Relaxed structures: AlBN2

Shear strain was applied to AlBN2 between [100] and [001]. The strain is the decrease of the right angle between them, in hundredths of a radian. Indices refer to the conventional cell of the ordered crystal (P-4m2). On the cubic axes of the simpler crystal in which B and Al aren't told apart, [001] is of the type <100> and [100] is of the type <110>. Only the atoms relaxed in the strained cells.

AlBN2 (P-4m2), +0.75% shear strain between [100] and [001], relaxed in r2SCAN (VASP):
{"group": "Pm", "cell": {"a": 2.801, "b": 2.801, "c": 4.112, "beta": 90.43}, "sites": [["Al", "1a", 0.002, 0, 0], ["B", "1b", 0.4987, 0.5, 0.5], ["N", "1a", 0.5, 0, 0.7116], ["N", "1b", 0.9993, 0.5, 0.2884]]}

AlBN2 (P-4m2), +0.75% shear strain between [100] and [001], relaxed in PBEsol (Quantum ESPRESSO):
{"group": "Pm", "cell": {"a": 2.796, "b": 2.796, "c": 4.128, "beta": 90.43}, "sites": [["Al", "1a", 0.0021, 0, 0], ["B", "1b", 0.499, 0.5, 0.5], ["N", "1a", 0.5001, 0, 0.7089], ["N", "1b", 0.9988, 0.5, 0.291]]}

AlBN2 (P-4m2), +1.5% shear strain between [100] and [001], relaxed in r2SCAN (VASP):
{"group": "Pm", "cell": {"a": 2.801, "b": 2.801, "c": 4.112, "beta": 90.86}, "sites": [["Al", "1a", 0.0039, 0, 0], ["B", "1b", 0.4975, 0.5, 0.5001], ["N", "1a", 0.5001, 0, 0.7116], ["N", "1b", 0.9985, 0.5, 0.2883]]}

AlBN2 (P-4m2), +1.5% shear strain between [100] and [001], relaxed in PBEsol (Quantum ESPRESSO):
{"group": "Pm", "cell": {"a": 2.796, "b": 2.796, "c": 4.129, "beta": 90.86}, "sites": [["Al", "1a", 0.0042, 0, 0], ["B", "1b", 0.4979, 0.5, 0.5], ["N", "1a", 0.5002, 0, 0.7089], ["N", "1b", 0.9976, 0.5, 0.291]]}

AlBN2 (P-4m2), +2.25% shear strain between [100] and [001], relaxed in r2SCAN (VASP):
{"group": "Pm", "cell": {"a": 2.802, "b": 2.801, "c": 4.112, "beta": 91.29}, "sites": [["Al", "1a", 0.0059, 0, 0.0001], ["B", "1b", 0.4962, 0.5, 0.5001], ["N", "1a", 0.5001, 0, 0.7116], ["N", "1b", 0.9977, 0.5, 0.2883]]}

AlBN2 (P-4m2), +2.25% shear strain between [100] and [001], relaxed in PBEsol (Quantum ESPRESSO):
{"group": "Pm", "cell": {"a": 2.796, "b": 2.796, "c": 4.129, "beta": 91.29}, "sites": [["Al", "1a", 0.0063, 0, 0.0001], ["B", "1b", 0.4969, 0.5, 0.5001], ["N", "1a", 0.5004, 0, 0.7089], ["N", "1b", 0.9965, 0.5, 0.2909]]}
